Relaxed structures: Ca8Pt5Au

One point defect at a time was put into Ca8Pt5Au: Ca vacancy (site 1 of 2); Pt vacancy (site 1 of 2). The perfect cell has 28 atoms. Its lattice was held, and the atoms relaxed.

Ca8Pt5Au (I-4), relaxed in r2SCAN:
{"group": "I-4", "cell": {"a": 8.78, "c": 8.762}, "sites": [["Au", "2c", 0, 0.5, 0.25], ["Ca", "8g", 0.0701, 0.6835, 0.9375], ["Ca", "8g", 0.0712, 0.826, 0.3052], ["Pt", "2a", 0, 0, 0], ["Pt", "8g", 0.1288, 0.7513, 0.6211]]}

Ca8Pt5Au (I-4), relaxed in PBEsol:
{"group": "I-4", "cell": {"a": 8.691, "c": 8.674}, "sites": [["Au", "2c", 0, 0.5, 0.25], ["Ca", "8g", 0.071, 0.6825, 0.9381], ["Ca", "8g", 0.0718, 0.8266, 0.3039], ["Pt", "2a", 0, 0, 0], ["Pt", "8g", 0.1286, 0.7513, 0.6206]]}

A neutral Ca vacancy (site 1 of 2) in Ca8Pt5Au (I-4), 28-atom cell, relaxed in r2SCAN (doubtful: the result may have an error that comes from the set-up or the analysis):
27
Lattice="0 0 -8.7622 0 8.7796 0 8.7796 0 0" pbc="T T T"
Ca 0.671 3.049 -8.267
Pt 6.645 3.735 -7.958
Ca 8.294 6.323 -8.045
Pt 2.275 5.628 -7.572
Ca 7.308 0.885 -7.057
Ca 3.834 2.781 -7.128
Ca 5.044 5.886 -6.854
Au 4.697 8.719 -6.134
Ca 1.579 8.317 -6.004
Pt 1.076 2.343 -5.544
Pt 7.347 7.158 -5.388
Ca 7.068 3.787 -4.988
Ca 1.558 5.12 -4.797
Pt 4.287 4.26 -4.309
Pt 6.512 0.778 -4.069
Ca 3.56 1.528 -3.868
Ca 4.836 6.982 -3.558
Pt 2.093 7.882 -2.864
Ca 0.348 1.715 -2.847
Ca 8.011 7.404 -2.524
Au 8.255 4.494 -1.956
Ca 5.723 2.756 -1.722
Ca 2.858 4.873 -1.566
Pt 2.825 1.927 -1.101
Pt 5.812 5.769 -0.994
Pt 0.766 0.116 -0.325
Ca 3.64 8.074 -0.308

A neutral Ca vacancy (site 1 of 2) in Ca8Pt5Au (I-4), 28-atom cell, relaxed in PBEsol (doubtful: the result may have an error that comes from the set-up or the analysis):
27
Lattice="0 0 -8.6745 0 8.6911 0 8.6911 0 0" pbc="T T T"
Ca 0.704 3.036 -8.182
Ca 8.159 6.269 -7.96
Pt 6.591 3.701 -7.924
Pt 2.232 5.634 -7.527
Ca 3.816 2.722 -7.099
Ca 7.251 0.892 -7.037
Ca 4.961 5.781 -6.742
Au 4.686 8.617 -6.064
Ca 1.557 8.2 -5.93
Pt 0.979 2.275 -5.496
Pt 7.208 7.116 -5.345
Ca 7.024 3.764 -4.943
Ca 1.599 4.995 -4.796
Pt 4.3 4.248 -4.177
Pt 6.471 0.812 -4.067
Ca 3.491 1.56 -3.898
Ca 4.772 6.98 -3.492
Ca 0.314 1.713 -2.784
Pt 2.092 7.935 -2.73
Ca 7.973 7.29 -2.542
Au 8.117 4.432 -1.872
Ca 5.633 2.677 -1.728
Ca 2.81 4.836 -1.563
Pt 2.785 1.842 -1.132
Pt 5.704 5.678 -0.998
Pt 0.814 0.062 -0.287
Ca 3.702 7.983 -0.256

A neutral Pt vacancy (site 1 of 2) in Ca8Pt5Au (I-4), 28-atom cell, relaxed in r2SCAN:
{"group": "P-4", "cell": {"a": 8.78, "c": 8.762}, "sites": [["Au", "2g", 0, 0.5, 0.2512], ["Ca", "4h", 0.0718, 0.6805, 0.9435], ["Ca", "4h", 0.0762, 0.8209, 0.3214], ["Ca", "4h", 0.1844, 0.4353, 0.5632], ["Ca", "4h", 0.3247, 0.43, 0.1927], ["Pt", "1d", 0.5, 0.5, 0.5], ["Pt", "4h", 0.1288, 0.7551, 0.6331], ["Pt", "4h", 0.2468, 0.3622, 0.8786]]}

A neutral Pt vacancy (site 1 of 2) in Ca8Pt5Au (I-4), 28-atom cell, relaxed in PBEsol:
{"group": "P-4", "cell": {"a": 8.691, "c": 8.674}, "sites": [["Au", "2g", 0, 0.5, 0.2501], ["Ca", "4h", 0.0729, 0.6798, 0.9442], ["Ca", "4h", 0.0769, 0.8217, 0.3206], ["Ca", "4h", 0.1833, 0.4344, 0.5621], ["Ca", "4h", 0.3257, 0.4297, 0.1938], ["Pt", "1d", 0.5, 0.5, 0.5], ["Pt", "4h", 0.1289, 0.755, 0.633], ["Pt", "4h", 0.2464, 0.3641, 0.8787]]}
